Relaxed structures: Si2Se

In Si2Se, a fraction x of the Se atoms was replaced by S. Every composition used one cell of 12 atoms with 4 of these sites, and the atoms and the lattice relaxed.

Si2Se (P21/m), relaxed in r2SCAN+rVV10 (VASP):
{"group": "P2_1/m", "cell": {"a": 3.906, "b": 3.605, "c": 9.922, "beta": 101.35}, "sites": [["Se", "2e", 0.3201, 0.75, 0.6404], ["Si", "2e", 0.037, 0.75, 0.0741], ["Si", "2e", 0.3953, 0.25, 0.7905]]}

Si2Se (started in P21/m), relaxed in rev-vdW-DF2 (VASP) (doubtful: it relaxed to a cell whose proportions differ from the given one's by over 8%):
{"group": "Cmcm", "cell": {"a": 3.925, "b": 19.231, "c": 3.633}, "sites": [["Se", "4c", 0, 0.3169, 0.25], ["Si", "4c", 0, 0.0375, 0.25], ["Si", "4c", 0, 0.3939, 0.75]]}

Si2Se (P21/m), relaxed in LDA (GPAW):
{"group": "P2_1/m", "cell": {"a": 3.889, "b": 3.59, "c": 9.553, "beta": 101.74}, "sites": [["Se", "2e", 0.3138, 0.25, 0.6274], ["Si", "2e", 0.0383, 0.25, 0.0766], ["Si", "2e", 0.3921, 0.75, 0.784]]}

Si2Se (P21/m), relaxed in BEEF-vdW (VASP):
{"group": "P2_1/m", "cell": {"a": 3.94, "b": 3.636, "c": 10.48, "beta": 100.81}, "sites": [["Se", "2e", 0.3292, 0.75, 0.6578], ["Si", "2e", 0.0349, 0.75, 0.0701], ["Si", "2e", 0.4011, 0.25, 0.8015]]}

Si8Se3S (Cm), relaxed in rev-vdW-DF2 (VASP) (doubtful: it relaxed to a cell whose proportions differ from the given one's by over 8%):
{"group": "Cm", "cell": {"a": 7.831, "b": 7.189, "c": 9.777, "beta": 101.54}, "sites": [["S", "2a", 0.2871, 0, 0.6456], ["Se", "2a", 0.2826, 0.5, 0.6298], ["Se", "4b", 0.4661, 0.2492, 0.3682], ["Si", "2a", 0.1437, 0, 0.0747], ["Si", "2a", 0.1461, 0.5, 0.0743], ["Si", "2a", 0.4293, 0, 0.2118], ["Si", "2a", 0.4294, 0.5, 0.2135], ["Si", "4b", 0.1046, 0.2498, 0.9224], ["Si", "4b", 0.3202, 0.2442, 0.7845]]}

Si8Se3S (Cm), relaxed in BEEF-vdW (VASP):
{"group": "Cm", "cell": {"a": 7.866, "b": 7.197, "c": 10.403, "beta": 100.82}, "sites": [["S", "2a", 0.2926, 0, 0.6689], ["Se", "2a", 0.2886, 0.5, 0.6528], ["Se", "4b", 0.4607, 0.2494, 0.3449], ["Si", "2a", 0.1412, 0, 0.0697], ["Si", "2a", 0.1432, 0.5, 0.0697], ["Si", "2a", 0.4242, 0, 0.1986], ["Si", "2a", 0.4245, 0.5, 0.1999], ["Si", "4b", 0.1071, 0.25, 0.9273], ["Si", "4b", 0.325, 0.2445, 0.798]]}

Si4SeS (P-1), relaxed in rev-vdW-DF2 (VASP) (doubtful: it relaxed to a cell whose proportions differ from the given one's by over 8%):
{"group": "P-1", "cell": {"a": 5.281, "b": 5.29, "c": 9.737, "alpha": 81.5, "beta": 81.48, "gamma": 84.61}, "sites": [["S", "2i", 0.0357, 0.2877, 0.356], ["Se", "2i", 0.4672, 0.2181, 0.628], ["Si", "2i", 0.1062, 0.8566, 0.0771], ["Si", "2i", 0.1739, 0.4345, 0.785], ["Si", "2i", 0.3149, 0.0764, 0.2166], ["Si", "2i", 0.3957, 0.6459, 0.9232]]}

Si4SeS (P-1), relaxed in LDA (GPAW):
{"group": "P-1", "cell": {"a": 5.232, "b": 5.242, "c": 9.467, "alpha": 81.33, "beta": 81.31, "gamma": 84.48}, "sites": [["S", "2i", 0.0339, 0.2859, 0.3628], ["Se", "2i", 0.4689, 0.2199, 0.6216], ["Si", "2i", 0.1062, 0.8566, 0.0788], ["Si", "2i", 0.1746, 0.4348, 0.7812], ["Si", "2i", 0.3148, 0.0757, 0.2204], ["Si", "2i", 0.3956, 0.6458, 0.9215]]}

Si4SeS (P-1), relaxed in BEEF-vdW (VASP):
{"group": "P-1", "cell": {"a": 5.3, "b": 5.303, "c": 10.323, "alpha": 81.94, "beta": 81.92, "gamma": 84.41}, "sites": [["S", "2i", 0.0411, 0.2927, 0.3337], ["Se", "2i", 0.4619, 0.2126, 0.65], ["Si", "2i", 0.1079, 0.858, 0.0724], ["Si", "2i", 0.1703, 0.4304, 0.7977], ["Si", "2i", 0.3189, 0.0797, 0.2035], ["Si", "2i", 0.394, 0.6439, 0.9277]]}

Si8SeS3 (Cm), relaxed in rev-vdW-DF2 (VASP) (doubtful: it relaxed to a cell whose proportions differ from the given one's by over 8%):
{"group": "Cm", "cell": {"a": 7.811, "b": 7.042, "c": 9.657, "beta": 101.65}, "sites": [["S", "2a", 0.214, 0.5, 0.359], ["S", "4b", 0.035, 0.2507, 0.639], ["Se", "2a", 0.2188, 0, 0.375], ["Si", "2a", 0.0697, 0, 0.7795], ["Si", "2a", 0.0699, 0.5, 0.781], ["Si", "2a", 0.3537, 0, 0.9203], ["Si", "2a", 0.3557, 0.5, 0.92], ["Si", "4b", 0.1795, 0.2553, 0.2168], ["Si", "4b", 0.3945, 0.2501, 0.0767]]}

Si8SeS3 (Cm), relaxed in BEEF-vdW (VASP):
{"group": "Cm", "cell": {"a": 7.847, "b": 7.049, "c": 10.218, "beta": 101.05}, "sites": [["S", "2a", 0.2092, 0.5, 0.3373], ["S", "4b", 0.0402, 0.2505, 0.6604], ["Se", "2a", 0.2133, 0, 0.3537], ["Si", "2a", 0.0731, 0, 0.7924], ["Si", "2a", 0.0735, 0.5, 0.7935], ["Si", "2a", 0.3553, 0, 0.9247], ["Si", "2a", 0.3571, 0.5, 0.9248], ["Si", "4b", 0.176, 0.255, 0.2042], ["Si", "4b", 0.393, 0.25, 0.0722]]}

Si2S (P21/m), relaxed in r2SCAN+rVV10 (VASP):
{"group": "P2_1/m", "cell": {"a": 3.887, "b": 3.467, "c": 9.609, "beta": 101.65}, "sites": [["S", "2e", 0.3203, 0.25, 0.64], ["Si", "2e", 0.0392, 0.25, 0.0789], ["Si", "2e", 0.3908, 0.75, 0.7809]]}

Si2S (P21/m), relaxed in rev-vdW-DF2 (VASP) (doubtful: it relaxed to a cell whose proportions differ from the given one's by over 8%):
{"group": "P2_1/m", "cell": {"a": 3.903, "b": 3.485, "c": 9.56, "beta": 101.78}, "sites": [["S", "2e", 0.3178, 0.75, 0.6352], ["Si", "2e", 0.0403, 0.75, 0.0797], ["Si", "2e", 0.389, 0.25, 0.7788]]}

Si2S (P21/m), relaxed in BEEF-vdW (VASP):
{"group": "P2_1/m", "cell": {"a": 3.92, "b": 3.488, "c": 10.103, "beta": 101.16}, "sites": [["S", "2e", 0.3287, 0.25, 0.6564], ["Si", "2e", 0.0374, 0.25, 0.0752], ["Si", "2e", 0.396, 0.75, 0.7914]]}
